Relaxed structures: MgAg2Ga5

One point defect at a time was put into MgAg2Ga5: Mg vacancy; Ga vacancy (next to 4 Ag, 6 Ga and 2 Mg); Ag vacancy. The perfect cell has 32 atoms. Its lattice was held, and the atoms relaxed.

MgAg2Ga5 (Pbam), relaxed in PBEsol:
{"group": "Pbam", "cell": {"a": 5.608, "b": 12.582, "c": 3.939}, "sites": [["Ag", "4h", 0.2488, 0.124, 0.5], ["Ga", "2c", 0, 0.5, 0], ["Ga", "4g", 0.0038, 0.2483, 0], ["Ga", "4h", 0.2434, 0.369, 0.5], ["Mg", "2a", 0, 0, 0]]}

MgAg2Ga5 (Pbam), relaxed in r2SCAN:
{"group": "Pbam", "cell": {"a": 5.489, "b": 13.083, "c": 3.954}, "sites": [["Ag", "4h", 0.2444, 0.1253, 0.5], ["Ga", "2c", 0, 0.5, 0], ["Ga", "4g", 0.0067, 0.2484, 0], ["Ga", "4h", 0.2415, 0.3719, 0.5], ["Mg", "2a", 0, 0, 0]]}

A neutral Mg vacancy in MgAg2Ga5 (Pbam), 32-atom cell, relaxed in PBEsol:
{"group": "C2/m", "cell": {"a": 11.216, "b": 7.878, "c": 12.582, "beta": 90.0}, "sites": [["Ag", "8j", 0.1051, 0.1876, 0.0769], ["Ag", "8j", 0.1308, 0.2676, 0.6318], ["Ga", "2c", 0, 0, 0.5], ["Ga", "2d", 0, 0.5, 0.5], ["Ga", "4i", 0.0051, 0, 0.2461], ["Ga", "4i", 0.0245, 0.5, 0.2332], ["Ga", "4i", 0.2385, 0, 0.7362], ["Ga", "4i", 0.2395, 0.5, 0.0461], ["Ga", "4i", 0.2465, 0, 0.2327], ["Ga", "8j", 0.1163, 0.2471, 0.3745], ["Ga", "8j", 0.1288, 0.2521, 0.8617], ["Mg", "2b", 0, 0.5, 0], ["Mg", "4i", 0.2471, 0, 0.5027]]}

A neutral Ga vacancy (next to 4 Ag, 6 Ga and 2 Mg) in MgAg2Ga5 (Pbam), 32-atom cell, relaxed in PBEsol:
31
Lattice="-5.6079 0 -3.9389 5.6079 0 -3.9389 0 -12.5817 0" pbc="T T T"
Ga -0.227 -3.058 -7.457
Ga -0.158 -9.286 -7.379
Ag 1.25 -11.279 -5.908
Ga -1.874 -10.87 -5.908
Ag -0.936 -7.174 -5.908
Ag 1.154 -5.1 -5.908
Ga -1.757 -4.671 -5.908
Ga 1.601 -1.579 -5.908
Ag -0.974 -0.825 -5.908
Ga -0.158 -9.286 -4.438
Ga -0.227 -3.058 -4.36
Mg 2.867 -6.63 -4.205
Ga 2.62 -9.531 -4.077
Ga 2.587 -3.389 -4.114
Ga 3.046 -0.255 -4.083
Ga -2.988 -9.531 -3.801
Ga -3.021 -3.389 -3.764
Ga -2.562 -0.255 -3.795
Mg -2.741 -6.63 -3.673
Mg 0.269 -12.533 -3.568
Ga 0.117 -6.284 -3.583
Ga -1.611 -11.069 -1.969
Ag 0.95 -10.311 -1.969
Ag -1.169 -8.317 -1.969
Ga 1.728 -7.745 -1.969
Ga -1.517 -4.778 -1.969
Ag 1.085 -4.16 -1.969
Ag -1.057 -2.001 -1.969
Ga 1.957 -1.589 -1.969
Mg 0.269 -12.533 -0.371
Ga 0.117 -6.284 -0.356

A neutral Ga vacancy (next to 4 Ag, 6 Ga and 2 Mg) in MgAg2Ga5 (Pbam), 32-atom cell, relaxed in r2SCAN:
31
Lattice="-5.4888 0 -3.9542 5.4888 0 -3.9542 0 -13.0831 0" pbc="T T T"
Ga -0.184 -9.583 -7.396
Ga -0.205 -3.129 -7.419
Ag 1.151 -11.677 -5.931
Ga -1.789 -11.274 -5.931
Ag -0.84 -7.388 -5.931
Ag 1.188 -5.287 -5.931
Ga -1.69 -4.856 -5.931
Ga 1.609 -1.666 -5.931
Ag -0.921 -0.772 -5.931
Ga -0.184 -9.583 -4.467
Ga -0.205 -3.129 -4.444
Mg 2.779 -6.956 -4.202
Ga 2.553 -9.904 -4.077
Ga 2.582 -3.513 -4.094
Ga 2.995 -0.363 -4.119
Ga -2.935 -9.904 -3.832
Ga -2.907 -3.513 -3.815
Ga -2.494 -0.363 -3.789
Mg -2.71 -6.956 -3.707
Mg 0.278 -13.024 -3.546
Ga 0.092 -6.516 -3.544
Ga -1.641 -11.573 -1.977
Ag 0.902 -10.732 -1.977
Ag -1.211 -8.694 -1.977
Ga 1.617 -8.096 -1.977
Ga -1.546 -5.04 -1.977
Ag 1.048 -4.303 -1.977
Ag -0.953 -2.125 -1.977
Ga 1.923 -1.651 -1.977
Mg 0.278 -13.024 -0.408
Ga 0.092 -6.516 -0.41

A neutral Ag vacancy in MgAg2Ga5 (Pbam), 32-atom cell, relaxed in PBEsol:
31
Lattice="-5.6079 0 -3.9389 5.6079 0 -3.9389 0 -12.5817 0" pbc="T T T"
Ga -1.008 -10.731 -5.908
Ga 1.111 -8.232 -5.908
Ag -1.689 -7.402 -5.908
Ga -1.015 -4.739 -5.908
Ag 1.887 -3.966 -5.908
Ga 0.972 -1.351 -5.908
Ag -1.761 -0.845 -5.908
Ga 2.555 -12.505 -4.315
Mg 2.634 -6.25 -4.294
Ga -2.541 -3.085 -4.335
Ga -2.643 -9.366 -4.192
Ga -5.293 -9.771 -4.096
Ga 5.488 -6.472 -3.993
Ga -0.12 -6.472 -3.885
Ga -5.425 -3.233 -3.947
Ga 0.183 -3.233 -3.931
Ga 0.315 -9.771 -3.781
Ga 2.965 -9.366 -3.686
Mg -0.227 -0.059 -3.69
Ga -3.053 -12.505 -3.563
Mg -2.974 -6.25 -3.584
Ga 3.067 -3.085 -3.543
Ag 1.715 -11.378 -1.969
Ga -1.737 -10.811 -1.969
Ag -1.489 -8.156 -1.969
Ga 1.259 -7.813 -1.969
Ag 1.607 -4.955 -1.969
Ga -1.132 -4.762 -1.969
Ag -1.677 -1.917 -1.969
Ga 1.265 -1.767 -1.969
Mg -0.227 -0.059 -0.249
